Relaxed structures: In3Ga3PAs5

In In3Ga3PAs5, one In atom in 6 (next to 2 As and 2 P) was replaced by Zn, Ge or Sn. All runs used one cell of 24 atoms, in which the atoms and the lattice relaxed.

In3Ga3PAs5 (Pm), relaxed in HSE06:
{"group": "Pm", "cell": {"a": 5.871, "b": 4.136, "c": 12.424, "beta": 90.06}, "sites": [["As", "1a", 0.2305, 0, 0.8359], ["As", "1a", 0.2308, 0, 0.5046], ["As", "1a", 0.268, 0, 0.1594], ["As", "1b", 0.7677, 0.5, 0.0098], ["As", "1b", 0.7679, 0.5, 0.6671], ["Ga", "1a", 0.0008, 0, 0.6699], ["Ga", "1a", 0.0054, 0, 0.0035], ["Ga", "1b", 0.5062, 0.5, 0.1654], ["In", "1a", 0.9869, 0, 0.3261], ["In", "1b", 0.5005, 0.5, 0.4971], ["In", "1b", 0.5032, 0.5, 0.8378], ["P", "1b", 0.7321, 0.5, 0.3234]]}

Zn substituting for In (next to 2 As and 2 P) in In3Ga3PAs5 (Pm), 1 in 6, relaxed in r2SCAN:
24
Lattice="-5.8129 -4.0929 -0.0048 5.8129 -4.0929 0.0048 0.0101 4.0929 12.3545" pbc="T T T"
As -1.319 -4.093 1.997
In -2.947 -2.048 1.996
In 2.866 -2.045 2.001
As 4.491 -4.093 2.059
Ga -0.007 -4.093 4.071
As -4.454 -2.049 4.139
As 1.359 -2.044 4.144
Ga -0.039 0 4.151
As -1.339 -4.093 6.117
In 2.906 -2.082 6.276
In -2.907 -2.011 6.271
As -1.249 0 6.268
In 0.118 -4.093 8.322
Zn 0.126 0 8.329
P -4.323 -2.145 8.37
P 1.49 -1.948 8.375
As -1.484 0 10.241
Ga 2.884 -2.076 10.255
Ga -2.929 -2.017 10.25
As 4.252 0 10.385
As 1.367 -2.047 12.21
Ga -0.053 0 12.226
As 1.367 2.047 12.21
Ga 5.781 0 12.306

Zn substituting for In (next to 2 As and 2 P) in In3Ga3PAs5 (Pm), 1 in 6, relaxed in PBEsol:
24
Lattice="-5.7928 -4.0808 -0.0051 5.7928 -4.0808 0.0051 0.0107 4.0808 12.3166" pbc="T T T"
As -1.316 -4.081 1.989
In -2.939 -2.041 1.99
In 2.854 -2.039 1.995
As 4.474 -4.081 2.054
Ga -0.008 -4.081 4.06
As -4.437 -2.044 4.13
As 1.356 -2.037 4.135
Ga -0.042 0 4.143
As -1.337 -4.081 6.103
In 2.895 -2.079 6.261
In -2.898 -2.002 6.256
As -1.24 0 6.263
In 0.121 -4.081 8.296
P -4.315 -2.144 8.342
P 1.477 -1.937 8.347
Zn 0.131 0 8.307
Ga 2.878 -2.072 10.219
Ga -2.915 -2.008 10.214
As -1.473 0 10.196
As 4.237 0 10.349
As 1.365 -2.04 12.17
Ga -0.052 0 12.185
As 1.365 2.04 12.17
Ga 5.762 0 12.268

Ge substituting for In (next to 2 As and 2 P) in In3Ga3PAs5 (Pm), 1 in 6, relaxed in r2SCAN:
24
Lattice="-5.8402 -4.1328 0.0101 5.8402 -4.1328 -0.0101 -0.0215 4.1328 12.3827" pbc="T T T"
As -1.336 -4.133 1.99
In -2.93 -2.063 2.012
In 2.91 -2.07 2.002
As 4.514 -4.133 2.065
Ga -0.007 -4.133 4.057
As -4.478 -2.053 4.14
As 1.362 -2.08 4.13
Ga 0.024 0 4.141
As -1.358 -4.133 6.109
As -1.308 0 6.244
In -2.934 -2.07 6.264
In 2.906 -2.063 6.253
In 0.029 -4.133 8.339
P -4.37 -2.128 8.387
P 1.47 -2.005 8.377
Ge 0.074 0 8.355
Ga -2.989 -2.084 10.317
Ga 2.851 -2.049 10.307
As -1.57 0 10.315
As 4.248 0 10.415
As 1.341 -2.074 12.246
As 1.341 2.074 12.246
Ga -0.039 0 12.288
Ga 5.79 0 12.351

Ge substituting for In (next to 2 As and 2 P) in In3Ga3PAs5 (Pm), 1 in 6, relaxed in PBEsol:
24
Lattice="-5.8199 -4.1244 0.0086 5.8199 -4.1244 -0.0086 -0.0182 4.1244 12.346" pbc="T T T"
As -1.33 -4.124 1.975
In -2.919 -2.06 2.006
In 2.901 -2.065 1.998
As 4.497 -4.124 2.066
Ga -0.004 -4.124 4.038
As 1.359 -2.076 4.121
As -4.46 -2.048 4.13
Ga 0.026 0 4.136
As -1.349 -4.124 6.091
In 2.894 -2.052 6.243
As -1.312 0 6.232
In -2.926 -2.072 6.251
In 0.033 -4.124 8.316
Ge 0.071 0 8.327
P -4.362 -2.129 8.361
P 1.458 -1.996 8.353
Ga -2.972 -2.082 10.28
Ga 2.847 -2.042 10.271
As -1.56 0 10.271
As 4.24 0 10.387
As 1.343 -2.073 12.21
Ga -0.027 0 12.24
As 1.343 2.073 12.21
Ga 5.776 0 12.321

Ge substituting for In (next to 2 As and 2 P) in In3Ga3PAs5 (Pm), 1 in 6, relaxed in HSE06:
24
Lattice="-5.849 -4.1296 0.0079 5.849 -4.1296 -0.0079 -0.0168 4.1296 12.4307" pbc="T T T"
As -1.344 -4.13 2.018
In -2.939 -2.062 2.02
In 2.91 -2.068 2.012
As 4.514 -4.13 2.057
Ga -0.01 -4.13 4.089
As 1.369 -2.076 4.146
Ga 0.01 0 4.143
As -4.48 -2.054 4.154
As -1.363 -4.13 6.147
In -2.94 -2.064 6.285
In 2.909 -2.065 6.277
As -1.307 0 6.26
In 0.037 -4.13 8.369
P -4.366 -2.123 8.414
P 1.483 -2.007 8.406
Ge 0.078 0 8.38
Ga 2.861 -2.052 10.345
Ga -2.988 -2.077 10.353
As -1.551 0 10.359
As 4.266 0 10.445
As 1.353 -2.072 12.299
As 1.353 2.072 12.299
Ga -0.042 0 12.354
Ga 5.801 0 12.39

Sn substituting for In (next to 2 As and 2 P) in In3Ga3PAs5 (Pm), 1 in 6, relaxed in r2SCAN:
24
Lattice="-5.8855 -4.1562 0.0135 5.8855 -4.1562 -0.0135 -0.0287 4.1562 12.4593" pbc="T T T"
As -1.365 -4.156 2.047
As 4.532 -4.156 2.031
In -2.957 -2.075 2.026
In 2.928 -2.082 2.012
Ga -0.01 -4.156 4.101
As -4.529 -2.069 4.148
As 1.356 -2.087 4.135
Ga 0.02 0 4.09
As -1.368 0 6.144
As -1.367 -4.156 6.16
In 2.928 -2.068 6.242
In -2.957 -2.088 6.255
In 0.021 -4.156 8.401
P -4.316 -2.051 8.44
P 1.57 -2.105 8.426
Sn 0.059 0 8.408
Ga -3.014 -2.096 10.43
Ga 2.871 -2.06 10.416
As -1.633 0 10.511
As 4.276 0 10.476
As 1.329 -2.08 12.336
As 1.329 2.08 12.336
Ga -0.05 0 12.437
Ga 5.829 0 12.41

Sn substituting for In (next to 2 As and 2 P) in In3Ga3PAs5 (Pm), 1 in 6, relaxed in PBEsol:
24
Lattice="-5.8652 -4.1472 0.012 5.8652 -4.1472 -0.012 -0.0255 4.1472 12.419" pbc="T T T"
As -1.36 -4.147 2.033
As 4.514 -4.147 2.031
In -2.945 -2.071 2.018
In 2.921 -2.076 2.006
Ga -0.007 -4.147 4.084
As -4.511 -2.064 4.135
As 1.354 -2.083 4.123
Ga 0.023 0 4.083
As -1.36 -4.147 6.141
As -1.371 0 6.131
In -2.95 -2.09 6.24
In 2.915 -2.057 6.228
In 0.021 -4.147 8.376
P -4.308 -2.051 8.411
P 1.558 -2.096 8.399
Sn 0.058 0 8.378
Ga -2.997 -2.096 10.39
Ga 2.868 -2.052 10.378
As 4.267 0 10.446
As -1.623 0 10.466
As 1.331 -2.078 12.296
As 1.331 2.078 12.296
Ga -0.038 0 12.389
Ga 5.816 0 12.376

Sn substituting for In (next to 2 As and 2 P) in In3Ga3PAs5 (Pm), 1 in 6, relaxed in HSE06:
24
Lattice="-5.893 -4.1485 0.0107 5.893 -4.1485 -0.0107 -0.0226 4.1485 12.5175" pbc="T T T"
As 4.536 -4.149 2.032
In -2.964 -2.071 2.036
In 2.929 -2.078 2.025
As -1.368 -4.149 2.07
Ga -0.013 -4.149 4.131
Ga 0.011 0 4.1
As -4.525 -2.067 4.167
As 1.368 -2.082 4.156
As -1.369 -4.149 6.199
As -1.367 0 6.167
In -2.964 -2.082 6.286
In 2.929 -2.067 6.276
In 0.029 -4.149 8.433
Sn 0.055 0 8.439
P -4.316 -2.05 8.473
P 1.577 -2.098 8.463
Ga -3.014 -2.091 10.472
Ga 2.879 -2.058 10.461
As 4.298 0 10.516
As -1.616 0 10.561
As 1.346 -2.074 12.4
As 1.346 2.074 12.4
Ga -0.05 0 12.507
Ga 5.84 0 12.464
